Orthorhombic V6MoFe from first principles

This crystal was modelled from V6MoFe (P4/mmm) by relaxing it anew from a structure of space group Cmmm.

How was it computed?
We optimised the atoms and lattice with plane-wave r2SCAN in VASP, keeping the symmetry. For comparison we relaxed it with PBEsol (GPAW), the machine-learned potential MACE-MPA-0 and SCAN+rVV10 (VASP).

Computing times, on virtual CPUs of a shared Intel Xeon server
Method | k-points | One run
r2SCAN (VASP) | 8×8×9 | not given
r2SCAN (GPAW) | 8×8×9 | 6.5 min on 8 CPUs
PBEsol (GPAW) | 8×8×9 | 3.3 min on 8 CPUs
LAK (VASP) | 8×8×9 | not given
SCAN+rVV10 (VASP) | 8×8×9 | not given
MACE-MPA-0 | n/a | under 1 s on 1 CPU
One run is the wall time to compute the 8-atom cell from scratch, at fixed geometry with those k-points, plus any analysis of its bands, orbitals and charges, which differs between methods.

The properties listed below are for a state with no moment on Fe. SCAN+rVV10 is the meta-GGA SCAN with nonlocal correlation for dispersion forces. The density of states is a broadened average over interpolated bands, and can be 20% or more from the value at the Fermi level itself.

What does the calculation predict?
Property | r2SCAN | PBEsol | MACE-MPA-0 | SCAN+rVV10
Formation energy (eV/atom) | −0.048 | −0.116 | −0.091 | −0.092
Volume per atom (Å³) | 13.03 | 12.82 | 13.35 | 12.84
Bulk modulus (GPa) | n/a | n/a | 217 | n/a
Density of states at E_F (states/eV per atom) | 1.05 | 1.06 | n/a | 1.00

It has no band gap in r2SCAN, and the states at the Fermi level are mainly V d.

What is known of its stability?
At 0 K, MACE-MPA-0 finds no imaginary vibration in a supercell of 64 atoms.

Where are the atoms?
The crystal is orthorhombic (Cmmm). Its primitive cell in POSCAR format:
V6MoFe
1.0
2.9632 -4.2441 0
2.9632 4.2441 0
0 0 4.1444
V Fe Mo
6 1 1
Direct
0 0.5 0
0.5 0 0
0.2559 0.2559 0.5
0.7441 0.7441 0.5
0.7475 0.2525 0.5
0.2525 0.7475 0.5
0.5 0.5 0
0 0 0